Relaxed structures: Hf2TaS2Se4

A uniaxial stress strained Hf2TaS2Se4 along [0001]. Positive strain is tensile. The atoms and the rest of the lattice relaxed, so that the only stress is the imposed one.

Hf2TaS2Se4 (P3m1), relaxed in r2SCAN+rVV10 (VASP):
{"group": "P3m1", "cell": {"a": 3.625, "c": 18.343}, "sites": [["Hf", "1a", 0, 0, 0.344], ["Hf", "1a", 0, 0, 0.9991], ["S", "1b", "1/3", "2/3", 0.421], ["S", "1c", "2/3", "1/3", 0.5816], ["Se", "1b", "1/3", "2/3", 0.0867], ["Se", "1b", "1/3", "2/3", 0.7441], ["Se", "1c", "2/3", "1/3", 0.2552], ["Se", "1c", "2/3", "1/3", 0.9113], ["Ta", "1a", 0, 0, 0.6572]]}

Hf2TaS2Se4 (P3m1), -1.6% uniaxial strain along [0001], relaxed in r2SCAN+rVV10 (VASP):
{"group": "P3m1", "cell": {"a": 3.628, "c": 18.049}, "sites": [["Hf", "1a", 0, 0, 0.3443], ["Hf", "1a", 0, 0, 0.9989], ["S", "1b", "1/3", "2/3", 0.4223], ["S", "1c", "2/3", "1/3", 0.5805], ["Se", "1b", "1/3", "2/3", 0.0877], ["Se", "1b", "1/3", "2/3", 0.7452], ["Se", "1c", "2/3", "1/3", 0.2542], ["Se", "1c", "2/3", "1/3", 0.9099], ["Ta", "1a", 0, 0, 0.6571]]}

Hf2TaS2Se4 (P3m1), -1.6% uniaxial strain along [0001], relaxed in rev-vdW-DF2 (VASP):
{"group": "P3m1", "cell": {"a": 3.612, "c": 17.912}, "sites": [["Hf", "1a", 0, 0, 0.3441], ["Hf", "1a", 0, 0, 0.9991], ["S", "1b", "1/3", "2/3", 0.4238], ["S", "1c", "2/3", "1/3", 0.5789], ["Se", "1b", "1/3", "2/3", 0.09], ["Se", "1b", "1/3", "2/3", 0.7474], ["Se", "1c", "2/3", "1/3", 0.2518], ["Se", "1c", "2/3", "1/3", 0.9078], ["Ta", "1a", 0, 0, 0.6571]]}

Hf2TaS2Se4 (P3m1), -0.8% uniaxial strain along [0001], relaxed in r2SCAN+rVV10 (VASP):
{"group": "P3m1", "cell": {"a": 3.627, "c": 18.195}, "sites": [["Hf", "1a", 0, 0, 0.344], ["Hf", "1a", 0, 0, 0.9991], ["S", "1b", "1/3", "2/3", 0.4215], ["S", "1c", "2/3", "1/3", 0.5811], ["Se", "1b", "1/3", "2/3", 0.0872], ["Se", "1b", "1/3", "2/3", 0.7447], ["Se", "1c", "2/3", "1/3", 0.2546], ["Se", "1c", "2/3", "1/3", 0.9106], ["Ta", "1a", 0, 0, 0.6571]]}

Hf2TaS2Se4 (P3m1), -0.8% uniaxial strain along [0001], relaxed in rev-vdW-DF2 (VASP):
{"group": "P3m1", "cell": {"a": 3.609, "c": 18.058}, "sites": [["Hf", "1a", 0, 0, 0.344], ["Hf", "1a", 0, 0, 0.9991], ["S", "1b", "1/3", "2/3", 0.4233], ["S", "1c", "2/3", "1/3", 0.5794], ["Se", "1b", "1/3", "2/3", 0.0895], ["Se", "1b", "1/3", "2/3", 0.7469], ["Se", "1c", "2/3", "1/3", 0.2523], ["Se", "1c", "2/3", "1/3", 0.9083], ["Ta", "1a", 0, 0, 0.6572]]}

Hf2TaS2Se4 (P3m1), +0.8% uniaxial strain along [0001], relaxed in r2SCAN+rVV10 (VASP):
{"group": "P3m1", "cell": {"a": 3.624, "c": 18.489}, "sites": [["Hf", "1a", 0, 0, 0.3439], ["Hf", "1a", 0, 0, 0.9991], ["S", "1b", "1/3", "2/3", 0.4204], ["S", "1c", "2/3", "1/3", 0.5821], ["Se", "1b", "1/3", "2/3", 0.0861], ["Se", "1b", "1/3", "2/3", 0.7436], ["Se", "1c", "2/3", "1/3", 0.2557], ["Se", "1c", "2/3", "1/3", 0.9119], ["Ta", "1a", 0, 0, 0.6572]]}

Hf2TaS2Se4 (P3m1), +0.8% uniaxial strain along [0001], relaxed in rev-vdW-DF2 (VASP):
{"group": "P3m1", "cell": {"a": 3.605, "c": 18.349}, "sites": [["Hf", "1a", 0, 0, 0.3439], ["Hf", "1a", 0, 0, 0.9991], ["S", "1b", "1/3", "2/3", 0.4222], ["S", "1c", "2/3", "1/3", 0.5805], ["Se", "1b", "1/3", "2/3", 0.0883], ["Se", "1b", "1/3", "2/3", 0.7458], ["Se", "1c", "2/3", "1/3", 0.2534], ["Se", "1c", "2/3", "1/3", 0.9095], ["Ta", "1a", 0, 0, 0.6573]]}

Hf2TaS2Se4 (P3m1), +1.6% uniaxial strain along [0001], relaxed in r2SCAN+rVV10 (VASP):
{"group": "P3m1", "cell": {"a": 3.623, "c": 18.636}, "sites": [["Hf", "1a", 0, 0, 0.3439], ["Hf", "1a", 0, 0, 0.9991], ["S", "1b", "1/3", "2/3", 0.4199], ["S", "1c", "2/3", "1/3", 0.5826], ["Se", "1b", "1/3", "2/3", 0.0855], ["Se", "1b", "1/3", "2/3", 0.743], ["Se", "1c", "2/3", "1/3", 0.2563], ["Se", "1c", "2/3", "1/3", 0.9125], ["Ta", "1a", 0, 0, 0.6572]]}

Hf2TaS2Se4 (P3m1), +1.6% uniaxial strain along [0001], relaxed in rev-vdW-DF2 (VASP):
{"group": "P3m1", "cell": {"a": 3.604, "c": 18.495}, "sites": [["Hf", "1a", 0, 0, 0.3439], ["Hf", "1a", 0, 0, 0.9991], ["S", "1b", "1/3", "2/3", 0.4216], ["S", "1c", "2/3", "1/3", 0.581], ["Se", "1b", "1/3", "2/3", 0.0878], ["Se", "1b", "1/3", "2/3", 0.7453], ["Se", "1c", "2/3", "1/3", 0.254], ["Se", "1c", "2/3", "1/3", 0.9101], ["Ta", "1a", 0, 0, 0.6573]]}

Hf2TaS2Se4 (P3m1), +1.6% uniaxial strain along [0001], other dimensions held, relaxed in r2SCAN+rVV10 (VASP):
{"group": "P3m1", "cell": {"a": 3.625, "c": 18.636}, "sites": [["Hf", "1a", 0, 0, 0.3439], ["Hf", "1a", 0, 0, 0.9991], ["S", "1b", "1/3", "2/3", 0.4198], ["S", "1c", "2/3", "1/3", 0.5827], ["Se", "1b", "1/3", "2/3", 0.0854], ["Se", "1b", "1/3", "2/3", 0.743], ["Se", "1c", "2/3", "1/3", 0.2563], ["Se", "1c", "2/3", "1/3", 0.9125], ["Ta", "1a", 0, 0, 0.6572]]}

Hf2TaS2Se4 (P3m1), +1.6% uniaxial strain along [0001], other dimensions held, relaxed in rev-vdW-DF2 (VASP):
{"group": "P3m1", "cell": {"a": 3.607, "c": 18.495}, "sites": [["Hf", "1a", 0, 0, 0.3439], ["Hf", "1a", 0, 0, 0.9991], ["S", "1b", "1/3", "2/3", 0.4216], ["S", "1c", "2/3", "1/3", 0.5811], ["Se", "1b", "1/3", "2/3", 0.0877], ["Se", "1b", "1/3", "2/3", 0.7452], ["Se", "1c", "2/3", "1/3", 0.2541], ["Se", "1c", "2/3", "1/3", 0.9102], ["Ta", "1a", 0, 0, 0.6573]]}
